Relaxed structures: HfSn2

The amount of Ti in HfSn2 was varied, by putting it in place of one Hf atom in cells of 27 and 18 atoms. In each cell the atoms and the lattice relaxed.

HfSn2 (P6222), relaxed in r2SCAN:
{"group": "P6_222", "cell": {"a": 5.511, "c": 7.625}, "sites": [["Hf", "3c", 0, 0.5, "2/3"], ["Sn", "6i", 0.1672, 0.3344, 0]]}

Ti substituting for Hf in HfSn2 (P6222), 11.1% Ti, relaxed in r2SCAN:
27
Lattice="5.49 -0.0028 7.6274 -2.7474 4.7531 7.6274 -2.7434 -4.7518 7.6279" pbc="T T T"
Sn 1.378 0.814 5.05
Sn -1.369 -0.795 5.093
Hf -1.385 2.377 5.093
Hf 2.74 0.001 7.627
Sn 0.003 1.582 7.62
Sn -2.718 -3.15 7.67
Sn -0.017 -1.601 7.663
Ti -1.375 -2.375 10.17
Sn 1.369 -0.801 10.177
Sn -1.377 0.786 10.165
Sn 4.12 0.796 10.175
Hf 1.37 2.378 10.169
Sn -1.369 3.967 10.163
Hf 1.397 -2.376 12.727
Sn -1.375 -0.824 12.671
Sn -4.113 0.792 12.717
Sn 1.37 0.797 12.712
Hf -1.379 2.379 12.713
Sn 1.359 3.965 12.713
Hf -2.735 -0.021 15.24
Hf 2.739 0.008 15.247
Sn 0.004 -1.589 15.251
Sn -0.012 1.59 15.254
Sn 2.737 3.164 15.256
Sn 1.403 -0.811 17.798
Sn -1.406 0.81 17.798
Hf 1.367 2.374 17.798

Ti substituting for Hf in HfSn2 (P6222), 11.1% Ti, relaxed in PBEsol:
27
Lattice="5.4446 -0.0022 7.5842 -2.7242 4.714 7.5842 -2.721 -4.7128 7.5846" pbc="T T T"
Sn 1.369 0.809 5.02
Sn -1.36 -0.79 5.065
Hf -1.374 2.357 5.064
Sn -2.697 -3.121 7.627
Sn -0.016 -1.591 7.62
Hf 2.717 0.002 7.583
Sn 0.003 1.572 7.575
Ti -1.363 -2.355 10.113
Sn 1.361 -0.796 10.12
Sn -1.367 0.781 10.107
Sn 4.084 0.791 10.118
Hf 1.359 2.359 10.11
Sn -1.355 3.933 10.105
Sn -1.366 -0.817 12.598
Sn -4.077 0.786 12.645
Sn 1.361 0.792 12.64
Hf -1.368 2.359 12.641
Sn 1.345 3.93 12.641
Hf 1.385 -2.357 12.656
Sn 0.004 -1.578 15.164
Hf -2.712 -0.02 15.154
Hf 2.716 0.009 15.161
Sn -0.01 1.581 15.168
Sn 2.715 3.136 15.169
Sn 1.395 -0.806 17.697
Sn -1.397 0.806 17.697
Hf 1.357 2.355 17.698

Ti substituting for Hf in HfSn2 (P6222), 16.7% Ti, relaxed in r2SCAN:
{"group": "C222", "cell": {"a": 5.49, "b": 9.524, "c": 15.192}, "sites": [["Hf", "2c", 0, 0.5, 0.5], ["Hf", "4k", 0.25, 0.25, 0.1669], ["Hf", "4k", 0.25, 0.25, 0.668], ["Sn", "4g", 0, 0.1686, 0], ["Sn", "4h", 0, 0.1675, 0.5], ["Sn", "8l", 0.2461, 0.4176, 0.836], ["Sn", "8l", 0.2499, 0.0831, 0.3328], ["Ti", "2b", 0, 0.5, 0]]}

Ti substituting for Hf in HfSn2 (P6222), 16.7% Ti, relaxed in PBEsol:
{"group": "C222", "cell": {"a": 5.446, "b": 9.444, "c": 15.107}, "sites": [["Hf", "2b", 0, 0.5, 0], ["Hf", "4k", 0.25, 0.25, 0.1681], ["Hf", "4k", 0.25, 0.25, 0.6669], ["Sn", "4g", 0, 0.1679, 0], ["Sn", "4h", 0, 0.169, 0.5], ["Sn", "8l", 0.2457, 0.4174, 0.336], ["Sn", "8l", 0.2495, 0.4167, 0.8328], ["Ti", "2c", 0, 0.5, 0.5]]}
